Crystal record: AuLi8 (I4/mmm)

This crystal was derived from AuAg8 (I4/mmm) by replacing Ag by Li.

How was it computed?
We optimised the atoms and lattice with plane-wave r2SCAN in VASP, keeping the symmetry. For comparison we relaxed it with the machine-learned potential PET-MAD-S 1.6.

Computing times, on virtual CPUs of a shared Intel Xeon server
Method | k-points | One run
r2SCAN (VASP) | 9×9×9 | not given
r2SCAN (GPAW) | 9×9×9 | 7.9 min on 2 CPUs
PET-MAD-S 1.6 | n/a | under 1 s on 1 CPU
One run is the wall time to compute the 9-atom cell from scratch, at fixed geometry with those k-points, plus any analysis of its bands, orbitals and charges, which differs between methods.

The density of states is a broadened average over interpolated bands, and can be 20% or more from the value at the Fermi level itself.

What does the calculation predict?
Property | Method and value
Formation energy (eV/atom) | r2SCAN gives −0.178, PET-MAD-S 1.6 gives −0.178
Volume per atom (Å³) | r2SCAN gives 17.65, PET-MAD-S 1.6 gives 17.97
Bulk modulus (GPa) | PET-MAD-S 1.6 gives 21
Density of states at E_F (states/eV per atom) | r2SCAN gives 0.37

It has no band gap in r2SCAN.

What is known of its stability?
At 0 K, PET-MAD-S 1.6 finds no imaginary vibration in a supercell of 72 atoms.

Where are the atoms?
The crystal is tetragonal (I4/mmm). Its primitive cell in fractional coordinates:
a, b, c = 6.573, 6.573, 6.573 Å; α, β, γ = 95.49°, 95.49°, 143.97°
Li 0.3464 0.3464 0.6928
Li 0.6536 0.6536 0.3072
Li 0.3464 0.6536 0
Li 0.6536 0.3464 0
Li 0 0.3188 0.3188
Li 0 0.6812 0.6812
Li 0.3188 0 0.3188
Li 0.6812 0 0.6812
Au 0 0 0